Mg4As2O9 (P-3)

This crystal was modelled from Mg4Ta2O9 (P-3c1) by replacing Ta by As, then rearranging the Mg and As atoms into a pattern of space group P-3.

We optimised the atoms and lattice with plane-wave PBE, keeping the symmetry. We then ran the hybrid HSE06+D3(BJ)-ATM on the result. For comparison we relaxed it with the machine-learned potential MACE-MPA-0.

Computing times, on virtual CPUs of a shared Intel Xeon (Granite Rapids) server
Method | k-points | One run
PBE | 8×8×3 | 2.7 min on 2 CPUs
r2SCAN | 8×8×3 | 98 s on 2 CPUs
HSE06+D3(BJ)-ATM | 5×5×2 | 3.2 min on 6 CPUs
MACE-MPA-0 | n/a | under 1 s on 1 CPU
One run is the wall time to compute the 30-atom cell from scratch, at fixed geometry with those k-points, plus any analysis of its bands, orbitals and charges, which differs between methods.

Band gap (eV): PBE gives 1.50, HSE06+D3(BJ)-ATM gives 2.94
Formation energy (eV/atom): PBE gives −1.978, MACE-MPA-0 gives −2.136
Volume per atom (Å³): PBE gives 10.16, MACE-MPA-0 gives 10.16
Bulk modulus (GPa): MACE-MPA-0 gives 140
Harmonic-mean electron mass (m_e): PBE gives 0.365
Harmonic-mean hole mass (m_e): PBE gives 2.37

In PBE the gap is direct; the valence edge is mainly O p; the conduction edge is mainly O p and As s.

At 0 K, MACE-MPA-0 finds no imaginary vibration at the zone centre. In PBE another ordering, of space group P-3c1, lies 56 meV/atom lower.

Trigonal, P-3 (No. 147), with a = 5.079 Å, c = 13.643 Å
O 6g (0.0325, 0.3211, 0.2478), 6g (0.3846, 0.0417, 0.5932), 6g (0.3330, 0.2931, 0.0881)
Mg 2d (1/3, 2/3, 0.0265), 2d (2/3, 1/3, 0.4728), 2d (2/3, 1/3, 0.1898), 2c (0, 0, 0.3543)
As 2d (1/3, 2/3, 0.3250), 2c (0, 0, 0.1454)

Mg has 6 O at 1.99 to 2.24 Å; As has 6 O at 1.78 to 2.09 Å.